Relaxed structures: PtAgCu3

In PtAgCu3, every Cu atom was replaced by Ru, Rh or Ir. Each began in the structure of PtAgCu3, and the atoms and the lattice relaxed within its symmetry.

PtAgCu3 (R3m), relaxed in LDA (VASP):
{"group": "R3m", "cell": {"a": 2.67, "c": 31.559}, "sites": [["Ag", "3a", 0, 0, 0.399], ["Cu", "3a", 0, 0, 0.6022], ["Cu", "3a", 0, 0, 0.801], ["Cu", "3a", 0, 0, 0.9962], ["Pt", "3a", 0, 0, 0.2015]]}

PtAgRu3 (R3m), relaxed in LDA (VASP):
{"group": "R3m", "cell": {"a": 2.694, "c": 33.587}, "sites": [["Ag", "3a", 0, 0, 0.3996], ["Pt", "3a", 0, 0, 0.2005], ["Ru", "3a", 0, 0, 0.6022], ["Ru", "3a", 0, 0, 0.8023], ["Ru", "3a", 0, 0, 0.9954]]}

PtAgRh3 (R3m), relaxed in LDA (VASP):
{"group": "R3m", "cell": {"a": 2.706, "c": 33.356}, "sites": [["Ag", "3a", 0, 0, 0.6004], ["Pt", "3a", 0, 0, 0.7991], ["Rh", "3a", 0, 0, 0.0032], ["Rh", "3a", 0, 0, 0.1981], ["Rh", "3a", 0, 0, 0.3992]]}

PtAgIr3 (R3m), relaxed in LDA (VASP):
{"group": "R3m", "cell": {"a": 2.729, "c": 33.737}, "sites": [["Ag", "3a", 0, 0, 0.3998], ["Ir", "3a", 0, 0, 0.6005], ["Ir", "3a", 0, 0, 0.802], ["Ir", "3a", 0, 0, 0.997], ["Pt", "3a", 0, 0, 0.2008]]}

PtAgIr3 (R3m), held on the lattice of PtAgCu3, relaxed in PBE (Quantum ESPRESSO):
{"group": "R3m", "cell": {"a": 2.731, "c": 32.517}, "sites": [["Ag", "3a", 0, 0, 0.3998], ["Ir", "3a", 0, 0, 0.6005], ["Ir", "3a", 0, 0, 0.8013], ["Ir", "3a", 0, 0, 0.9979], ["Pt", "3a", 0, 0, 0.2005]]}

PtAgIr3 (R3m), held on the lattice of PtAgCu3, relaxed in LDA (VASP):
{"group": "R3m", "cell": {"a": 2.67, "c": 31.56}, "sites": [["Ag", "3a", 0, 0, 0.6001], ["Ir", "3a", 0, 0, 0.0012], ["Ir", "3a", 0, 0, 0.1994], ["Ir", "3a", 0, 0, 0.3995], ["Pt", "3a", 0, 0, 0.7998]]}
